Relaxed structures: Ca3Ga2P4

In Ca3Ga2P4, every P atom was replaced by As or Sb. Each began in the structure of Ca3Ga2P4, and the atoms and the lattice relaxed within its symmetry.

Ca3Ga2P4 (C2/c), relaxed in r2SCAN+SOC (our DFT code):
{"group": "C2/c", "cell": {"a": 12.619, "b": 9.852, "c": 6.453, "beta": 91.0}, "sites": [["Ca", "4e", 0, 0.1005, 0.25], ["Ca", "8f", 0.1216, 0.3728, 0.9757], ["Ga", "8f", 0.2026, 0.1213, 0.5917], ["P", "8f", 0.1141, 0.328, 0.4785], ["P", "8f", 0.1538, 0.088, 0.938]]}

Ca3Ga2P4 (C2/c), relaxed in r2SCAN0 (our DFT code):
{"group": "C2/c", "cell": {"a": 12.611, "b": 9.838, "c": 6.441, "beta": 90.9}, "sites": [["Ca", "4e", 0, 0.1005, 0.25], ["Ca", "8f", 0.1215, 0.3724, 0.975], ["Ga", "8f", 0.2027, 0.1214, 0.5912], ["P", "8f", 0.1146, 0.3278, 0.4789], ["P", "8f", 0.1541, 0.0873, 0.9374]]}

Ca3Ga2P4 (C2/c), relaxed in LDA (CP2K):
{"group": "C2/c", "cell": {"a": 12.404, "b": 9.716, "c": 6.337, "beta": 91.62}, "sites": [["Ca", "4e", 0, 0.101, 0.25], ["Ca", "8f", 0.1214, 0.3743, 0.9756], ["Ga", "8f", 0.2024, 0.1214, 0.5929], ["P", "8f", 0.1125, 0.3288, 0.478], ["P", "8f", 0.1527, 0.0903, 0.9416]]}

Ca3Ga2As4 (C2/c), relaxed in r2SCAN+SOC (our DFT code):
{"group": "C2/c", "cell": {"a": 12.972, "b": 10.153, "c": 6.637, "beta": 91.47}, "sites": [["As", "8f", 0.1121, 0.3291, 0.4787], ["As", "8f", 0.1522, 0.0902, 0.9396], ["Ca", "4e", 0, 0.1007, 0.25], ["Ca", "8f", 0.1226, 0.3743, 0.9804], ["Ga", "8f", 0.2028, 0.1213, 0.5913]]}

Ca3Ga2As4 (C2/c), relaxed in r2SCAN0 (our DFT code):
{"group": "C2/c", "cell": {"a": 12.96, "b": 10.133, "c": 6.622, "beta": 91.32}, "sites": [["As", "8f", 0.1128, 0.3287, 0.4792], ["As", "8f", 0.1527, 0.0893, 0.9389], ["Ca", "4e", 0, 0.1008, 0.25], ["Ca", "8f", 0.1224, 0.3737, 0.9792], ["Ga", "8f", 0.2029, 0.1213, 0.5909]]}

Ca3Ga2Sb4 (C2/c), relaxed in PBEsol (our DFT code):
{"group": "C2/c", "cell": {"a": 13.724, "b": 10.855, "c": 6.959, "beta": 93.35}, "sites": [["Ca", "4e", 0, 0.1044, 0.25], ["Ca", "8f", 0.1235, 0.3792, 0.9996], ["Ga", "8f", 0.2047, 0.1181, 0.5875], ["Sb", "8f", 0.1092, 0.3295, 0.4872], ["Sb", "8f", 0.1484, 0.0959, 0.94]]}

Ca3Ga2Sb4 (C2/c), relaxed in r2SCAN+SOC (our DFT code):
{"group": "C2/c", "cell": {"a": 13.848, "b": 10.919, "c": 7.099, "beta": 92.69}, "sites": [["Ca", "4e", 0, 0.1039, 0.25], ["Ca", "8f", 0.1234, 0.3777, 0.0024], ["Ga", "8f", 0.2035, 0.1181, 0.5907], ["Sb", "8f", 0.1112, 0.3291, 0.4859], ["Sb", "8f", 0.149, 0.0936, 0.9392]]}

Ca3Ga2Sb4 (C2/c), relaxed in r2SCAN0 (our DFT code):
{"group": "C2/c", "cell": {"a": 13.836, "b": 10.898, "c": 7.07, "beta": 92.43}, "sites": [["Ca", "4e", 0, 0.104, 0.25], ["Ca", "8f", 0.1229, 0.3768, 0.9985], ["Ga", "8f", 0.2034, 0.1187, 0.5906], ["Sb", "8f", 0.1121, 0.3289, 0.4854], ["Sb", "8f", 0.15, 0.0923, 0.9392]]}

Ca3Ga2Sb4 (C2/c), relaxed in HSE06 (our DFT code):
{"group": "C2/c", "cell": {"a": 13.875, "b": 10.934, "c": 7.088, "beta": 92.57}, "sites": [["Ca", "4e", 0, 0.104, 0.25], ["Ca", "8f", 0.1231, 0.3774, 0], ["Ga", "8f", 0.2039, 0.1187, 0.5902], ["Sb", "8f", 0.1112, 0.3288, 0.486], ["Sb", "8f", 0.1496, 0.093, 0.9394]]}

Ca3Ga2Sb4 (C2/c), relaxed in LDA (CP2K):
{"group": "C2/c", "cell": {"a": 13.551, "b": 10.74, "c": 6.905, "beta": 93.42}, "sites": [["Ca", "4e", 0, 0.1052, 0.25], ["Ca", "8f", 0.1241, 0.3795, 0.0011], ["Ga", "8f", 0.2043, 0.1175, 0.5881], ["Sb", "8f", 0.1089, 0.3299, 0.4879], ["Sb", "8f", 0.1472, 0.0963, 0.9398]]}

Ca3Ga2As4 (C2/c), held on the lattice of Ca3Ga2P4, relaxed in r2SCAN (our DFT code):
{"group": "C2/c", "cell": {"a": 12.619, "b": 9.852, "c": 6.453, "beta": 91.01}, "sites": [["As", "8f", 0.1087, 0.3302, 0.4787], ["As", "8f", 0.1521, 0.0924, 0.9413], ["Ca", "4e", 0, 0.1004, 0.25], ["Ca", "8f", 0.1219, 0.3758, 0.9748], ["Ga", "8f", 0.2034, 0.1223, 0.5894]]}

Ca3Ga2As4 (C2/c), held on the lattice of Ca3Ga2P4, relaxed in PBEsol (our DFT code):
{"group": "C2/c", "cell": {"a": 12.515, "b": 9.783, "c": 6.381, "beta": 91.4}, "sites": [["As", "8f", 0.1066, 0.3304, 0.4771], ["As", "8f", 0.1515, 0.0944, 0.9434], ["Ca", "4e", 0, 0.0994, 0.25], ["Ca", "8f", 0.1222, 0.377, 0.9743], ["Ga", "8f", 0.204, 0.1227, 0.5886]]}

Ca3Ga2As4 (C2/c), held on the lattice of Ca3Ga2P4, relaxed in r2SCAN+SOC (our DFT code):
{"group": "C2/c", "cell": {"a": 12.619, "b": 9.852, "c": 6.453, "beta": 91.01}, "sites": [["As", "8f", 0.1087, 0.3302, 0.4786], ["As", "8f", 0.1521, 0.0924, 0.9413], ["Ca", "4e", 0, 0.1004, 0.25], ["Ca", "8f", 0.1219, 0.3758, 0.9748], ["Ga", "8f", 0.2034, 0.1223, 0.5894]]}

Ca3Ga2As4 (C2/c), held on the lattice of Ca3Ga2P4, relaxed in r2SCAN0 (our DFT code):
{"group": "C2/c", "cell": {"a": 12.61, "b": 9.838, "c": 6.441, "beta": 90.89}, "sites": [["As", "8f", 0.1093, 0.3299, 0.4791], ["As", "8f", 0.1525, 0.0915, 0.9408], ["Ca", "4e", 0, 0.1004, 0.25], ["Ca", "8f", 0.1216, 0.3753, 0.9745], ["Ga", "8f", 0.2034, 0.1223, 0.5892]]}

Ca3Ga2As4 (C2/c), held on the lattice of Ca3Ga2P4, relaxed in HSE06 (our DFT code):
{"group": "C2/c", "cell": {"a": 12.633, "b": 9.862, "c": 6.46, "beta": 90.98}, "sites": [["As", "8f", 0.1084, 0.33, 0.4786], ["As", "8f", 0.1522, 0.0923, 0.9417], ["Ca", "4e", 0, 0.1001, 0.25], ["Ca", "8f", 0.1219, 0.3758, 0.9741], ["Ga", "8f", 0.2036, 0.1225, 0.5893]]}
